InGa5Al3Sb3As6 (P31m)

This crystal was built from Ga2AlPAs2 (P3m1; itself made from GaAs by substitution) by replacing P by Sb, then replacing 16.7% of the Ga by In in an ordered pattern.

Method
PBEsol: plane-wave DFT, gave the structure
PET-OMAD-S: machine-learned potential, relaxed for itself
r2SCAN: meta-GGA DFT, at the PBEsol geometry

Computing times, on virtual CPUs of a shared Intel Xeon (Granite Rapids) server
Method | k-points | One run
PBEsol | 4×4×2 | 2.4 min on 1 CPU
r2SCAN | 4×4×2 | 63 s on 1 CPU
PET-OMAD-S | n/a | under 1 s on 1 CPU
One run is the wall time to compute the 18-atom cell from scratch, at fixed geometry with those k-points, plus any analysis of its bands, orbitals and charges, which differs between methods.

Structure
The crystal is trigonal (P31m). Its primitive cell in POSCAR format:
InGa5Al3Sb3As6
1.0
6.2191 3.5906 0
0 -7.1812 0
0 0 -10.1624
Al Sb In Ga As
3 3 1 5 6
Direct
0.335 0 0.6788
0.665 0.665 0.6788
0 0.335 0.6788
0.3323 0 0.4168
0.6677 0.6677 0.4168
0 0.3323 0.4168
0 0 0.001
0.3333 0.6667 0.0006
0.6667 0.3333 0.0006
0 0.6641 0.3209
0.3359 0.3359 0.3209
0.6641 0 0.3209
0 0 0.7435
0.3333 0.6667 0.7564
0.6667 0.3333 0.7564
0 0.6504 0.0807
0.3496 0.3496 0.0807
0.6504 0 0.0807

Properties
Method | Band gap (eV) | Formation energy (eV/atom) | Volume per atom (Å³) | Bulk modulus (GPa)
PBEsol | 0.05 | −0.240 | 25.21 | n/a
PET-OMAD-S | n/a | −0.244 | 25.23 | 58
r2SCAN | 0.51 | n/a | n/a | n/a

The PBEsol gap is so narrow that the bands may be crossed or inverted.

Stability
At 0 K, PET-OMAD-S finds no imaginary vibration in a supercell of 72 atoms. Its PBEsol energy of mixing from Ga2AlSbAs2 and In2AlSbAs2 in the P3m1 structure is −6 meV/atom.